Trigonal Ag2ZnSiH8 from first principles

This crystal was derived from Ag2ZnGeH8 (P3m1; itself made from LiBH4 by substitution) by replacing Ge by Si.

Method
The geometry is from r2SCAN (VASP, 520 eV cutoff) under symmetry constraints. Values from PBE (Quantum ESPRESSO) and the machine-learned potential PET-MAD-S 1.6 follow a separate relaxation.

Computing times, on virtual CPUs of a shared server
Method | k-points | One run
r2SCAN (VASP) | 7×7×3 | not given
r2SCAN (GPAW) | 7×7×3 | 7.8 min on 6 CPUs
PBE (Quantum ESPRESSO) | 7×7×3 | not given
PET-MAD-S 1.6 | n/a | under 1 s on 1 CPU
One run is the wall time to compute the 12-atom cell from scratch, at fixed geometry with those k-points, plus any analysis of its bands, orbitals and charges, which differs between methods.

A machine-learned potential finds that this structure, once disturbed, distorts and gains at least 182 meV per atom. The density of states is a broadened average over interpolated bands, and can be 20% or more from the value at the Fermi level itself.

Structure
data_Ag2ZnSiH8
_symmetry_space_group_name_H-M 'P3m1'
_symmetry_Int_Tables_number 156
_cell_length_a 4.699
_cell_length_b 4.699
_cell_length_c 8.894
_cell_angle_alpha 90
_cell_angle_beta 90
_cell_angle_gamma 120
loop_
_atom_site_label
_atom_site_fract_x
_atom_site_fract_y
_atom_site_fract_z
H1 0.3333 0.6667 0.3714
H2 0.6667 0.3333 0.8357
H3 0.1442 0.2884 0.6089
H4 0.3253 0.1627 0.0662
Zn1 0.3333 0.6667 0.5688
Si1 0.6667 0.3333 0.0035
Ag1 0.3333 0.6667 0.1836
Ag2 0.6667 0.3333 0.6017

Properties
Method | Formation energy (eV/atom) | Volume per atom (Å³) | Density of states within 0.4 eV of E_F (states/eV per atom)
r2SCAN | 0.378 | 14.17 | 0.13
PBE | 0.366 | 14.81 | 0.13
PET-MAD-S 1.6 | 0.397 | 13.66 | n/a

It has no band gap in r2SCAN.

Stability
At 0 K, PET-MAD-S 1.6 finds it unstable, with imaginary vibration at the zone centre (down to 1039i cm⁻¹). In r2SCAN it is unstable against its elements.